Relaxed structures: InCuFe2Se4

One point defect at a time was put into InCuFe2Se4: Fe vacancy; In interstitial. The perfect cell has 32 atoms. Its lattice was held, and the atoms relaxed.

InCuFe2Se4 (I-42m), spin-polarized, relaxed in r2SCAN:
{"group": "I-42m", "cell": {"a": 5.681, "c": 11.636}, "sites": [["Cu", "2a", 0, 0, 0], ["Fe", "4d", 0, 0.5, 0.25], ["In", "2b", 0, 0, 0.5], ["Se", "8i", 0.2343, 0.2343, 0.1294]]}

InCuFe2Se4 (I-42m), spin-polarized, relaxed in PBEsol:
{"group": "I-42m", "cell": {"a": 5.621, "c": 11.184}, "sites": [["Cu", "2a", 0, 0, 0], ["Fe", "4d", 0, 0.5, 0.25], ["In", "2b", 0, 0, 0.5], ["Se", "8i", 0.23, 0.23, 0.1362]]}

A neutral Fe vacancy in InCuFe2Se4 (I-42m), 32-atom cell, spin-polarized, relaxed in r2SCAN:
{"group": "I-4", "cell": {"a": 8.034, "c": 23.272}, "sites": [["Cu", "8g", 0.2425, 0.2538, 0.6231], ["Fe", "2a", 0, 0, 0], ["Fe", "2c", 0, 0.5, 0.25], ["Fe", "2d", 0, 0.5, 0.75], ["Fe", "4e", 0, 0, 0.2504], ["Fe", "4f", 0, 0.5, 0.5033], ["In", "8g", 0.239, 0.7495, 0.6223], ["Se", "8g", 0.0133, 0.7506, 0.8106], ["Se", "8g", 0.0148, 0.2521, 0.0596], ["Se", "8g", 0.0154, 0.7499, 0.3117], ["Se", "8g", 0.0173, 0.2461, 0.5561]]}

A neutral Fe vacancy in InCuFe2Se4 (I-42m), 32-atom cell, spin-polarized, relaxed in PBEsol:
{"group": "I-4", "cell": {"a": 7.949, "c": 22.367}, "sites": [["Cu", "8g", 0.2411, 0.2543, 0.6236], ["Fe", "2a", 0, 0, 0], ["Fe", "2c", 0, 0.5, 0.25], ["Fe", "2d", 0, 0.5, 0.75], ["Fe", "4e", 0, 0, 0.2511], ["Fe", "4f", 0, 0.5, 0.503], ["In", "8g", 0.2382, 0.7484, 0.6218], ["Se", "8g", 0.0173, 0.7508, 0.8068], ["Se", "8g", 0.0189, 0.7487, 0.3084], ["Se", "8g", 0.0192, 0.2507, 0.0577], ["Se", "8g", 0.0204, 0.2413, 0.5535]]}

A neutral In interstitial in InCuFe2Se4 (I-42m), 32-atom cell, spin-polarized, relaxed in r2SCAN:
33
Lattice="5.6809 -5.6809 0 5.6809 5.6809 0 -5.6809 0 11.6361" pbc="T T T"
Se 1.039 -1.484 1.33
Se 4.273 1.345 1.443
Se 4.262 -4.342 1.512
Se 6.968 -1.332 1.455
Fe 5.564 -2.751 2.829
In 2.536 -0.025 2.857
Fe 8.407 -0.009 2.91
Fe 5.572 2.738 2.914
Fe 5.93 -0.02 3.413
Se 7.304 1.727 4.233
Se 4.067 4.12 4.249
Se 4.125 -1.515 4.325
Se 1.261 1.641 4.382
In -0.193 -0.032 5.797
Cu 2.798 2.829 5.804
Cu 2.808 -2.773 5.982
In 5.796 0.074 6.009
Se 1.362 -1.469 7.314
Se 4.091 1.509 7.324
Se -1.605 1.488 7.368
Se 1.511 4.088 7.401
Fe -0.108 -2.829 8.718
Fe 2.725 0.015 8.677
Fe -0.077 2.817 8.728
Fe -2.917 -0.023 8.768
Se 4.256 -1.309 10.025
Se 1.203 -4.373 10.074
Se -1.417 -1.35 10.144
Se 1.233 1.302 10.111
In 2.764 -2.848 11.489
Cu -0.075 -0.029 11.61
Cu 5.499 0.044 11.57
In 2.773 2.776 11.595

A neutral In interstitial in InCuFe2Se4 (I-42m), 32-atom cell, spin-polarized, relaxed in PBEsol:
33
Lattice="5.6207 -5.6207 0 5.6207 5.6207 0 -5.6207 0 11.1837" pbc="T T T"
Cu 5.618 -0.11 0.099
Se 0.93 -1.554 1.301
Se 7.027 -1.446 1.417
Se 4.244 -4.281 1.55
Se 4.296 1.278 1.492
Fe 5.525 -2.667 2.695
In 2.418 -0.05 2.805
Fe 8.287 -0.003 2.773
Fe 5.526 2.657 2.884
Fe 5.831 -0.016 2.97
Se 4.026 4.085 4.008
Se 7.233 1.651 4.082
Se 4.177 -1.48 4.173
Se 1.178 1.722 4.234
In -0.217 -0.031 5.634
Cu 2.759 2.869 5.559
Cu 2.83 -2.722 5.738
In 5.739 0.168 5.79
Se 1.375 -1.492 7.104
Se 3.963 1.567 7.104
Se -1.62 1.502 7.208
Se 1.491 4.052 7.177
Fe 2.661 0.052 8.324
Fe -0.138 -2.784 8.372
Fe -0.066 2.804 8.402
Fe -2.913 -0.025 8.455
Se 4.263 -1.185 9.477
Se 1.083 -4.37 9.576
Se -1.372 -1.283 9.721
Se 1.162 1.252 9.687
In -2.743 2.688 10.833
In 2.754 2.73 11.119
Cu 5.415 0.044 11.156
